Relaxed structures: Pd4Ag

In Pd4Ag, a fraction x of the Pd atoms was replaced by Ni. Every composition used one cell of 10 atoms with 8 of these sites, and the atoms and the lattice relaxed.

Pd4Ag (C2/m), relaxed in GAM (VASP):
{"group": "C2/m", "cell": {"a": 4.967, "b": 14.319, "c": 2.856, "beta": 125.09}, "sites": [["Ag", "2a", 0, 0, 0], ["Pd", "4g", 0, 0.2011, 0], ["Pd", "4g", 0, 0.3981, 0]]}

Pd4Ag (C2/m), relaxed in HSE06 (our DFT code):
{"group": "C2/m", "cell": {"a": 4.863, "b": 13.913, "c": 2.779, "beta": 124.84}, "sites": [["Ag", "2a", 0, 0, 0], ["Pd", "4g", 0, 0.2016, 0], ["Pd", "4g", 0, 0.3981, 0]]}

NiPd3Ag (C2/c), spin-polarized, relaxed in PBEsol (our DFT code) (doubtful: it relaxed to a cell whose proportions differ from the given one's by over 8%):
{"group": "C2/c", "cell": {"a": 4.72, "b": 13.573, "c": 4.722, "beta": 109.89}, "sites": [["Ag", "4e", 0, 0.2492, 0.75], ["Ni", "4e", 0, 0.1437, 0.25], ["Pd", "4e", 0, 0.0488, 0.75], ["Pd", "4e", 0, 0.3485, 0.25], ["Pd", "4e", 0, 0.4486, 0.75]]}

NiPd3Ag (C2/c), spin-polarized, relaxed in HSE06 (our DFT code):
{"group": "C2/c", "cell": {"a": 4.806, "b": 13.874, "c": 4.827, "beta": 110.17}, "sites": [["Ag", "4e", 0, 0.2516, 0.75], ["Ni", "4e", 0, 0.1354, 0.25], ["Pd", "4e", 0, 0.0522, 0.75], ["Pd", "4e", 0, 0.3475, 0.25], ["Pd", "4e", 0, 0.4499, 0.75]]}

Ni5Pd3Ag2 (C2), spin-polarized, relaxed in PBEsol (our DFT code) (doubtful: it relaxed to a cell whose proportions differ from the given one's by over 8%):
{"group": "C2", "cell": {"a": 4.512, "b": 13.404, "c": 4.51, "beta": 107.78}, "sites": [["Ag", "2a", 0, 0.004, 0], ["Ag", "2b", 0, 0.4982, 0.5], ["Ni", "2a", 0, 0.1997, 0], ["Ni", "2a", 0, 0.3945, 0], ["Ni", "2a", 0, 0.6062, 0], ["Ni", "2b", 0, 0.1053, 0.5], ["Ni", "2b", 0, 0.8966, 0.5], ["Pd", "2a", 0, 0.8009, 0], ["Pd", "2b", 0, 0.2987, 0.5], ["Pd", "2b", 0, 0.6959, 0.5]]}

Ni5Pd3Ag2 (C2), spin-polarized, relaxed in GAM (VASP):
{"group": "C2", "cell": {"a": 4.648, "b": 13.863, "c": 4.646, "beta": 107.25}, "sites": [["Ag", "2a", 0, 0.0033, 0], ["Ag", "2b", 0, 0.4985, 0.5], ["Ni", "2a", 0, 0.1997, 0], ["Ni", "2a", 0, 0.3942, 0], ["Ni", "2a", 0, 0.6065, 0], ["Ni", "2b", 0, 0.1059, 0.5], ["Ni", "2b", 0, 0.8961, 0.5], ["Pd", "2a", 0, 0.8007, 0], ["Pd", "2b", 0, 0.2989, 0.5], ["Pd", "2b", 0, 0.6963, 0.5]]}

Ni3PdAg (C2/c), spin-polarized, relaxed in HSE06 (our DFT code):
{"group": "C2/c", "cell": {"a": 4.532, "b": 13.996, "c": 4.567, "beta": 105.99}, "sites": [["Ag", "4e", 0, 0.2539, 0.75], ["Ni", "4e", 0, 0.1409, 0.25], ["Ni", "4e", 0, 0.3597, 0.25], ["Ni", "4e", 0, 0.4515, 0.75], ["Pd", "4e", 0, 0.0521, 0.75]]}

Ni4Ag (Immm), spin-polarized, relaxed in r2SCAN (our DFT code):
{"group": "Immm", "cell": {"a": 2.586, "b": 3.428, "c": 13.468}, "sites": [["Ag", "2a", 0, 0, 0], ["Ni", "4i", 0, 0, 0.2046], ["Ni", "4i", 0, 0, 0.3827]]}

Ni4Ag (Immm), spin-polarized, relaxed in PBEsol (our DFT code) (doubtful: it relaxed to a cell whose proportions differ from the given one's by over 8%):
{"group": "Immm", "cell": {"a": 2.578, "b": 3.409, "c": 13.287}, "sites": [["Ag", "2a", 0, 0, 0], ["Ni", "4i", 0, 0, 0.2041], ["Ni", "4i", 0, 0, 0.3848]]}

Ni4Ag (Immm), spin-polarized, relaxed in GAM (VASP):
{"group": "Immm", "cell": {"a": 2.672, "b": 3.427, "c": 13.831}, "sites": [["Ag", "2a", 0, 0, 0], ["Ni", "4i", 0, 0, 0.2048], ["Ni", "4i", 0, 0, 0.3839]]}
